Crystal record: CdCuCl4 (I-4)

CdCuCl4 was modelled from CdZnCl4 (I-4; itself made from ZnCl2 by substitution) by replacing Zn by Cu.

Method
We optimised the atoms and lattice with plane-wave PBEsol in GPAW, keeping the symmetry. For comparison we relaxed it with the machine-learned potential MACE-MPA-0.

Computing times, on virtual CPUs of a shared server
Method | k-points | One run
PBEsol (GPAW) | 9×9×9 | 6.4 min on 8 CPUs
MACE-MPA-0 | n/a | under 1 s on 1 CPU
One run is the wall time to compute the 6-atom cell from scratch, at fixed geometry with those k-points, plus any analysis of its bands, orbitals and charges, which differs between methods.

The cell's proportions changed by 67% as it relaxed. Bulk CdCuCl4 was computed with parallel spins. At its relaxed geometry under PBEsol, one antiparallel start ends within 15 meV per magnetic atom, so the true order is left open.

Structure
The crystal is tetragonal (I-4). Its primitive cell in extended XYZ format, in Å:
6
Lattice="3.302 3.7166 -3.302 -3.302 3.7166 3.302 3.302 -3.7166 3.302" pbc="T T T"
Cl 1.378 -0.599 1.665
Cl 4.939 0.599 1.378
Cl -1.637 4.316 1.924
Cl 1.924 3.117 1.637
Cu 0 0 0
Cd 3.302 1.858 0

Cd has 4 Cl at 2.48 Å; Cu has 4 Cl at 2.24 Å.

Properties
Property | Method and value
Band gap (eV) | PBEsol gives 0.50
Formation energy (eV/atom) | PBEsol gives −0.774, MACE-MPA-0 gives −0.877
Spin moment per atom (μB) | PBEsol gives 0.17
Volume per atom (Å³) | PBEsol gives 27.02, MACE-MPA-0 gives 31.28
Bulk modulus (GPa) | MACE-MPA-0 gives 8

In PBEsol the valence edge is mainly Cu d and Cl p; the conduction edge is mainly Cu d and Cl p.

Stability
At 0 K, MACE-MPA-0 finds no imaginary vibration in a supercell of 48 atoms.